Computed properties of AuTaCl6 (R-3)

AuTaCl6 was built from AuTaF6 (R-3) by replacing F by Cl.

Structure relaxed by r2SCAN in the program VASP. Also run on that structure: the hybrid HSE06 (VASP). Relaxed separately: PBEsol (VASP) and the machine-learned potential SevenNet-0.

Computing times, on virtual CPUs of a shared Intel Xeon server
Method | k-points | One run
r2SCAN (VASP) | 5×5×5 | 5 min on 4 CPUs
PBEsol (VASP) | 5×5×5 | 4.1 min on 1 CPU
rSCAN (VASP) | 5×5×5 | 10 min on 2 CPUs
TASK (VASP) | 5×5×5 | 7.2 min on 2 CPUs
HSE06 (VASP) | 6×6×6 | 22 min on 16 CPUs
SevenNet-0 | n/a | under 1 s on 1 CPU
One run is the wall time to compute the 8-atom cell from scratch, at fixed geometry with those k-points, plus any analysis of its bands, orbitals and charges, which differs between methods. HSE06 (VASP) takes its exact exchange from every second k-point along each axis.

A machine-learned potential finds that this structure, once disturbed, distorts and gains at least 58 meV per atom.

data_AuTaCl6
_symmetry_space_group_name_H-M 'R-3'
_symmetry_Int_Tables_number 148
_cell_length_a 6.28
_cell_length_b 6.28
_cell_length_c 17.313
_cell_angle_alpha 90
_cell_angle_beta 90
_cell_angle_gamma 120
loop_
_atom_site_label
_atom_site_fract_x
_atom_site_fract_y
_atom_site_fract_z
Cl1 0.0324 0.3517 0.2451
Ta1 0 0 0.5
Au1 0 0 0

Ta has 6 Cl at 2.36 Å; Au has 6 Cl at 2.71 Å.

Property | r2SCAN | HSE06 | PBEsol | SevenNet-0
Band gap (eV) | 1.32 | 2.12 | 0.99 | n/a
Formation energy (eV/atom) | −1.151 | n/a | −0.988 | −1.026
Volume per atom (Å³) | 24.64 | n/a | 23.65 | 27.48
Harmonic-mean electron mass (m_e) | 0.855 | n/a | 0.891 | n/a
Harmonic-mean hole mass (m_e) | n/a | n/a | 0.72 | n/a

In r2SCAN the gap is indirect; the valence edge is mainly Au d and Cl p; the conduction edge is mainly Ta d and Au s.

At 0 K, SevenNet-0 finds it unstable against strain.